Crystal record: W2VCN2 (P-6m2)

This crystal was derived from W2MoCN2 (P-6m2; itself made from WN by substitution) by replacing Mo by V.

PBEsol: plane-wave DFT, gave the structure
MACE-MPA-0: machine-learned potential, relaxed for itself

Computing times, on virtual CPUs of a shared Intel Xeon (Granite Rapids) server
Method | k-points | One run
PBEsol | 16×16×5 | 50 s on 1 CPU
r2SCAN | 16×16×5 | 33 s on 1 CPU
MACE-MPA-0 | n/a | under 1 s on 1 CPU
One run is the wall time to compute the 6-atom cell from scratch, at fixed geometry with those k-points, plus any analysis of its bands, orbitals and charges, which differs between methods.

The formation energy's elemental references include diamond-cubic C. The plasma energy is the unscreened one, from the bands' slopes on the Fermi surface, which was sampled on a fine grid of its own, and not on the k-mesh. It is not the plasmon's energy, which is shifted by transitions between bands. Among metals that have been measured, Drude fits to optical data mostly come within 10% of such values for simple and noble metals. They are up to about 40% lower for transition metals and their compounds, and lower still for strongly correlated ones. The mean over directions is a root mean square. Spin-orbit coupling can matter with W: in tests on metals with 5d elements, it lowered the plasma energy by 5% typically and 17% at most. The resistivity is only the part that phonons cause in a perfect, ordered crystal, by the Boltzmann equation with harmonic phonons and no thermal expansion. In tests, half of 39 compounds measured 1.2 to 2 times PBEsol's, in part from their defects. A third measured more, carbides often several times as much, and a few somewhat less. Spin-orbit coupling is left out, and can matter with W: in tests with Ta, W, Re, Ir and Pt, leaving it out put the resistivity 4 to 36% low. The mean over directions is the inverse of the mean conductivity, and is near a polycrystal's value.

The crystal is hexagonal (P-6m2). Its primitive cell in POSCAR format:
W2VCN2
1.0
2.8418 0 0
-1.4209 2.461 0
0 0 8.2449
C N V W
1 2 1 2
Direct
0.6667 0.3333 0
0.6667 0.3333 0.6595
0.6667 0.3333 0.3405
0 0 0.5
0 0 0.829
0 0 0.171

Property | Method and value
Formation energy (eV/atom) | PBEsol gives −0.713, MACE-MPA-0 gives −0.364
Volume per atom (Å³) | PBEsol gives 9.61, MACE-MPA-0 gives 9.59
Resistivity from phonons at 300 K (mean over directions), in μΩ cm | PBEsol gives 12.2
Drude plasma energy (mean over directions), in eV | PBEsol gives 4.40

It has no band gap in PBEsol, and the states at the Fermi level are mainly V d and W d.

At 0 K, PBEsol finds no imaginary vibration in a supercell of 108 atoms.